Relaxed structures: Ti2CGe

In Ti2CGe, one Ti atom in 16 was replaced by V, Zr or Mo. All runs used one cell of 32 atoms, in which the atoms and the lattice relaxed.

Zr substituting for Ti in Ti2CGe (P63/mmc), 1 in 16, relaxed in PBE (Quantum ESPRESSO):
{"group": "P3m1", "cell": {"a": 6.213, "c": 13.064}, "sites": [["C", "1c", "2/3", "1/3", 0.0018], ["C", "1c", "2/3", "1/3", 0.4982], ["C", "3d", 0.1662, 0.3324, 0.0008], ["C", "3d", 0.1697, 0.3394, 0.4962], ["Ge", "1a", 0, 0, 0.2495], ["Ge", "1b", "1/3", "2/3", 0.75], ["Ge", "3d", 0.3523, 0.1761, 0.7539], ["Ge", "3d", 0.5006, 0.0012, 0.249], ["Ti", "1a", 0, 0, 0.9102], ["Ti", "1b", "1/3", "2/3", 0.0893], ["Ti", "1b", "1/3", "2/3", 0.408], ["Ti", "3d", 0.0004, 0.5002, 0.9141], ["Ti", "3d", 0.0006, 0.5003, 0.5864], ["Ti", "3d", 0.3325, 0.1662, 0.089], ["Ti", "3d", 0.3342, 0.1671, 0.4096], ["Zr", "1a", 0, 0, 0.5962]]}

Mo substituting for Ti in Ti2CGe (P63/mmc), 1 in 16, relaxed in r2SCAN (VASP):
{"group": "P3m1", "cell": {"a": 6.163, "c": 12.906}, "sites": [["C", "1c", "2/3", "1/3", 0.4997], ["C", "1c", "2/3", "1/3", 0.9996], ["C", "3d", 0.1667, 0.3333, 0.0002], ["C", "3d", 0.1671, 0.3342, 0.4995], ["Ge", "1a", 0, 0, 0.2499], ["Ge", "1b", "1/3", "2/3", 0.7514], ["Ge", "3d", 0.0006, 0.5003, 0.2499], ["Ge", "3d", 0.3329, 0.1665, 0.7495], ["Mo", "1a", 0, 0, 0.5901], ["Ti", "1a", 0, 0, 0.9114], ["Ti", "1b", "1/3", "2/3", 0.0894], ["Ti", "1b", "1/3", "2/3", 0.4113], ["Ti", "3d", 0.0006, 0.5003, 0.9097], ["Ti", "3d", 0.3336, 0.1668, 0.4096], ["Ti", "3d", 0.3336, 0.1668, 0.0897], ["Ti", "3d", 0.5007, 0.0015, 0.591]]}
